Relaxed structures: Ba2CN2BrI

In Ba2CN2BrI, one N atom in 8 (site 1 of 2) was replaced by O, S or As. All runs used one cell of 28 atoms, in which the atoms and the lattice relaxed.

Ba2CN2BrI (Cm), relaxed in PBEsol:
{"group": "Cm", "cell": {"a": 10.386, "b": 4.651, "c": 8.065, "beta": 95.69}, "sites": [["Ba", "2a", 0.3537, 0, 0.5937], ["Ba", "2a", 0.4995, 0.5, 0.9957], ["Br", "2a", 0.0433, 0, 0.4672], ["C", "2a", 0.1756, 0.5, 0.7993], ["I", "2a", 0.3101, 0, 0.1614], ["N", "2a", 0.0637, 0.5, 0.8403], ["N", "2a", 0.2875, 0.5, 0.7588]]}

O substituting for N (site 1 of 2) in Ba2CN2BrI (Cm), 1 in 8, spin-polarized, relaxed in PBEsol:
28
Lattice="-0.7966 4.8237 7.4543 -0.7966 -4.8237 7.4543 10.6324 0 0.0278" pbc="T T T"
Ba 10.441 0 0.211
O 4.363 0 1.12
C 3.218 0 1.543
N 2.089 0 1.947
Ba 6.753 0 2.776
Br 4.472 -2.29 3.828
Br 4.472 2.29 3.828
Br 9.857 0 3.88
I 6.771 0 6.193
I 1.343 -2.589 6.493
I 1.343 2.589 6.493
Ba 4.553 -2.208 7.352
Ba -0.722 0 7.36
Ba 4.553 2.208 7.352
N 9.023 -2.282 8.69
N 3.684 0 8.655
N 9.023 2.282 8.69
C 7.809 -2.303 8.951
C 2.49 0 8.982
C 7.809 2.303 8.951
N 6.594 -2.288 9.208
N 6.594 2.288 9.208
N 1.294 0 9.305
Ba 0.419 -2.306 10.519
Ba 5.762 0 10.541
Ba 0.419 2.306 10.519
Br 8.921 0 11.625
I 5.702 0 13.989

S substituting for N (site 1 of 2) in Ba2CN2BrI (Cm), 1 in 8, spin-polarized, relaxed in PBEsol:
28
Lattice="-0.7814 4.8392 7.5489 -0.7814 -4.8392 7.5489 10.7081 0 0.0586" pbc="T T T"
S 4.508 0 1.061
C 2.959 0 1.581
N 1.764 0 1.865
Ba 6.883 0 2.982
Br 4.563 -2.298 4.047
Br 4.563 2.298 4.047
Br 9.95 0 4.135
I 6.92 0 6.366
I 1.382 -2.495 6.495
I 1.382 2.495 6.495
Ba 4.616 -2.153 7.427
Ba 4.616 2.153 7.427
Ba -0.704 0 7.53
N 9.091 -2.365 8.779
N 3.75 0 8.82
N 9.091 2.365 8.779
C 7.891 -2.321 9.092
C 2.547 0 9.126
C 7.891 2.321 9.092
N 6.69 -2.29 9.402
N 1.348 0 9.426
N 6.69 2.29 9.402
Ba 0.484 -2.382 10.579
Ba 0.484 2.382 10.579
Ba 5.823 0 10.721
Br 9.036 0 11.679
I 5.796 0 14.209
Ba 9.018 0 15.139

As substituting for N (site 1 of 2) in Ba2CN2BrI (Cm), 1 in 8, relaxed in PBEsol:
28
Lattice="-0.8573 4.7939 8.1695 -0.8573 -4.7939 8.1695 10.3887 0 -0.0699" pbc="T T T"
Ba 10.337 0 0.127
As 4.367 0 0.785
C 2.84 0 1.704
N 1.767 0 2.261
Ba 6.481 0 3.171
Br 9.507 0 4.089
Br 4.349 -2.283 4.418
Br 4.349 2.283 4.418
I 6.808 0 6.611
I 1.108 -2.288 6.937
I 1.108 2.288 6.937
Ba 4.471 -2.086 7.835
Ba 4.471 2.086 7.835
Ba -0.852 0 8.623
N 3.56 0 9.373
N 8.743 -2.443 9.51
N 8.743 2.443 9.51
C 7.53 -2.362 9.764
C 2.41 0 9.844
C 7.53 2.362 9.764
N 6.318 -2.281 10.012
N 6.318 2.281 10.012
N 1.269 0 10.323
Ba 5.42 0 11.422
Ba 0.31 -2.378 11.64
Ba 0.31 2.378 11.64
Br 8.603 0 12.175
I 5.592 0 14.975
